Relaxed structures: MgFeF4

One point defect at a time was put into MgFeF4: Mg vacancy; Fe vacancy. The perfect cell has 24 atoms. Its lattice was held, and the atoms relaxed.

MgFeF4 (Cmmm), spin-polarized, relaxed in PBEsol (VASP):
{"group": "Cmmm", "cell": {"a": 6.665, "b": 6.809, "c": 3.023}, "sites": [["F", "4g", 0.1943, 0.5, 0], ["F", "4j", 0, 0.2095, 0.5], ["Fe", "2a", 0, 0, 0], ["Mg", "2c", 0, 0.5, 0.5]]}

A neutral Mg vacancy in MgFeF4 (Cmmm), 24-atom cell, spin-polarized, relaxed in PBEsol (VASP):
23
Lattice="0 -6.6647 0 0 0 -6.8088 6.0451 -3.3323 3.4044" pbc="T T T"
F 1.509 -6.668 -5.562
F 1.509 -3.336 -4.79
F 3.168 -8.135 -3.407
F 6.016 -7.967 -3.407
Mg 4.403 -6.668 -3.407
F 6.016 -5.37 -3.407
F 3.168 -5.202 -3.407
Fe 3.053 -3.336 -3.407
Fe 6.038 -3.336 -3.407
F 1.509 -3.336 -2.024
F 4.588 -3.336 -1.995
F 4.47 -6.668 -1.415
F 1.509 -6.668 -1.252
F 5.892 -8.534 -0.003
Fe 3.024 -6.668 -0.003
Fe 6.011 -6.668 -0.003
F 5.892 -4.803 -0.003
F 3.045 -4.635 -0.003
Mg 1.508 -3.336 -0.003
Mg 4.658 -3.336 -0.003
F 3.045 -2.037 -0.003
F 4.47 -6.668 1.41
F 4.588 -3.336 1.99

A neutral Fe vacancy in MgFeF4 (Cmmm), 24-atom cell, spin-polarized, relaxed in PBEsol (VASP):
{"group": "Immm", "cell": {"a": 6.665, "b": 6.809, "c": 12.09}, "sites": [["F", "4e", 0.1896, 0, 0], ["F", "4f", 0.1984, 0, 0.5], ["F", "8l", 0, 0.283, 0.36], ["F", "8l", 0, 0.3123, 0.1294], ["F", "8m", 0.1979, 0, 0.2452], ["Fe", "2d", 0, 0.5, 0], ["Fe", "4j", 0, 0.5, 0.2666], ["Mg", "4i", 0, 0, 0.1182], ["Mg", "4i", 0, 0, 0.3725]]}
